Relaxed structures: AuAg3

The outermost plane of Ag on both faces of a (0001) film of AuAg3 was replaced by Mg, Cu or In. The film has 16 atoms in its cell. They relaxed, at the in-plane lattice that an earlier step gave it.

A (0001) film of AuAg3, about 10 Å thick, relaxed in PBE (VASP):
16
Lattice="5.8576 0 0 -2.9288 5.0729 0 0 0 20.2209" pbc="T T F"
Ag 0 1.687 6.524
Au 2.929 1.691 6.528
Ag -1.468 4.229 6.524
Ag 1.468 4.229 6.524
Ag 1.46 0.843 8.919
Ag 4.397 0.843 8.919
Au 0 3.382 8.931
Ag 2.929 3.387 8.919
Ag 0 1.686 11.302
Au 2.929 1.691 11.29
Ag -1.469 4.23 11.302
Ag 1.469 4.23 11.302
Ag 1.461 0.844 13.697
Ag 4.396 0.844 13.697
Au 0 3.382 13.693
Ag 2.929 3.386 13.697

A (0001) film of AuAg3, about 10 Å thick, with Mg for the outermost Ag, relaxed in PBE (VASP):
16
Lattice="5.8576 0 0 -2.9288 5.0729 0 0 0 20.174" pbc="T T F"
Au 2.929 1.691 6.381
Mg 0 1.697 6.469
Mg -1.459 4.224 6.469
Mg 1.459 4.224 6.469
Au 0 3.382 8.763
Ag 1.469 0.848 8.9
Ag 4.388 0.848 8.9
Ag 2.929 3.376 8.9
Ag 0 1.697 11.275
Ag -1.46 4.225 11.275
Ag 1.46 4.225 11.275
Au 2.929 1.691 11.411
Mg 1.47 0.849 13.705
Mg 4.388 0.849 13.705
Mg 2.929 3.376 13.705
Au 0 3.382 13.793

A (0001) film of AuAg3, about 10 Å thick, with Cu for the outermost Ag, relaxed in PBE (VASP):
16
Lattice="5.8576 0 0 -2.9288 5.0729 0 0 0 20.174" pbc="T T F"
Au 2.929 1.691 6.59
Cu 0 1.526 6.761
Cu -1.607 4.31 6.761
Cu 1.607 4.31 6.761
Au 0 3.382 8.734
Ag 1.474 0.851 8.937
Ag 4.384 0.851 8.937
Ag 2.929 3.371 8.937
Ag 0 1.702 11.237
Ag -1.455 4.222 11.237
Ag 1.455 4.222 11.237
Au 2.929 1.691 11.44
Cu 1.322 0.763 13.413
Cu 4.536 0.763 13.413
Cu 2.929 3.546 13.413
Au 0 3.382 13.584

A (0001) film of AuAg3, about 10 Å thick, with In for the outermost Ag, relaxed in PBE (VASP):
16
Lattice="5.8576 0 0 -2.9288 5.0729 0 0 0 20.174" pbc="T T F"
In 0 1.694 6.272
Au 2.929 1.691 6.286
In -1.462 4.226 6.272
In 1.462 4.226 6.272
Ag 1.463 0.845 8.881
Ag 4.395 0.845 8.881
Au 0 3.382 8.852
Ag 2.929 3.383 8.881
Ag 0 1.689 11.293
Au 2.929 1.691 11.322
Ag -1.466 4.228 11.293
Ag 1.466 4.228 11.293
In 1.467 0.847 13.902
In 4.391 0.847 13.902
Au 0 3.382 13.888
In 2.929 3.379 13.902
